Crystal record: HfZr2TiSe8 (Amm2)

This crystal was modelled from HfZr2TiO8 (Amm2; itself made from ZrO2 by substitution) by replacing O by Se.

Method
Structure relaxed by PBEsol in the program Quantum ESPRESSO. Also run on that structure: the hybrid HSEsol (VASP) and TASK (GPAW). Relaxed separately: the machine-learned potential SevenNet-l3i5.

Computing times, on virtual CPUs of a shared server
Method | k-points | One run
PBEsol (Quantum ESPRESSO) | 6×4×4 | 4.8 min on 8 CPUs
TASK (GPAW) | 6×4×4 | not given
HSEsol (VASP) | 3×2×2 | not given
SevenNet-l3i5 | n/a | under 1 s on 1 CPU
One run is the wall time to compute the 12-atom cell from scratch, at fixed geometry with those k-points, plus any analysis of its bands, orbitals and charges, which differs between methods.

The cell's proportions changed by 48% as it relaxed. The HSEsol k-mesh misses a band edge, which was reached by a step of 0.26 eV along the PBEsol bands.

Structure
data_HfZr2TiSe8
_symmetry_space_group_name_H-M 'Amm2'
_symmetry_Int_Tables_number 38
_cell_length_a 3.679
_cell_length_b 10.511
_cell_length_c 15.907
_cell_angle_alpha 90
_cell_angle_beta 90
_cell_angle_gamma 90
loop_
_atom_site_label
_atom_site_fract_x
_atom_site_fract_y
_atom_site_fract_z
Se1 0 0.2597 0.3127
Se2 0 0.2456 0.0711
Se3 0.5 0 0.6714
Se4 0.5 0 0.9528
Se5 0.5 0 0.1751
Se6 0.5 0 0.4334
Ti1 0 0 0.0516
Zr1 0.5 0.2496 0.2029
Hf1 0 0 0.5425

Hf has 6 Se at 2.53 to 2.75 Å; Zr has 6 Se at 2.54 to 2.79 Å; Ti has 6 Se at 2.42 to 2.69 Å.

Stability
At 0 K, SevenNet-l3i5 finds almost no stiffness against one strain.

Properties
Property | Method and value
Band gap (eV) | PBEsol gives 0.23, HSEsol gives 0.99, TASK gives 0.80
Formation energy (eV/atom) | PBEsol gives −1.145, SevenNet-l3i5 gives −1.146
Volume per atom (Å³) | PBEsol gives 25.63, SevenNet-l3i5 gives 27.23